Computed properties of SnSi6CGe6 (Cm)

The starting structure is that of SiGe (F-43m), with 1/7 of the Si replaced by Sn and 1/7 of the Ge replaced by C in one ordered arrangement.

The geometry is from r2SCAN (VASP, 520 eV cutoff) under symmetry constraints. Values from the machine-learned potential PET-OMAD-S follow a separate relaxation.

Computing times, on virtual CPUs of a shared Intel Xeon server
Method | k-points | One run
r2SCAN (VASP) | 9×9×4 | not given
r2SCAN (GPAW) | 9×9×4 | 13 min on 8 CPUs
SCAN (VASP) | 9×9×4 | not given
TASK (VASP) | 9×9×4 | not given
HSE06 (VASP) | 8×8×4 | not given
PET-OMAD-S | n/a | under 1 s on 1 CPU
One run is the wall time to compute the 14-atom cell from scratch, at fixed geometry with those k-points, plus any analysis of its bands, orbitals and charges, which differs between methods. HSE06 (VASP) takes its exact exchange from every second k-point along each axis.

The formation energy's elemental references include diamond-cubic C. The density of states is a broadened average over interpolated bands, and can be 20% or more from the value at the Fermi level itself.

The crystal is monoclinic (Cm). Its primitive cell in fractional coordinates:
a, b, c = 3.848, 8.578, 9.474 Å; α, β, γ = 111.42°, 90°, 102.96°
C 0.5711 0.1422 0.4614
Si 0.7207 0.4415 0.1505
Si 0.4522 0.9044 0.319
Si 0.1266 0.2531 0.442
Si 0.8452 0.6904 0.5612
Si 0.5675 0.135 0.6633
Si 0.2836 0.5671 0.8693
Ge 0.1552 0.3103 0.2097
Ge 0.8678 0.7357 0.3277
Ge 0.2765 0.5529 0.6132
Ge 0.9959 0.9918 0.7077
Ge 0.7037 0.4075 0.8844
Ge 0.4262 0.8525 0.0528
Sn 0.0077 0.0155 0.9879

At 0 K, PET-OMAD-S finds no imaginary vibration in a supercell of 28 atoms. In r2SCAN it is unstable against its elements.

Method | Formation energy (eV/atom) | Volume per atom (Å³) | Bulk modulus (GPa) | Density of states within 0.4 eV of E_F (states/eV per atom)
r2SCAN | 0.157 | 20.18 | n/a | 0.07
PET-OMAD-S | 0.134 | 19.95 | 79 | n/a

It has no band gap in r2SCAN. It has none in HSE06 either.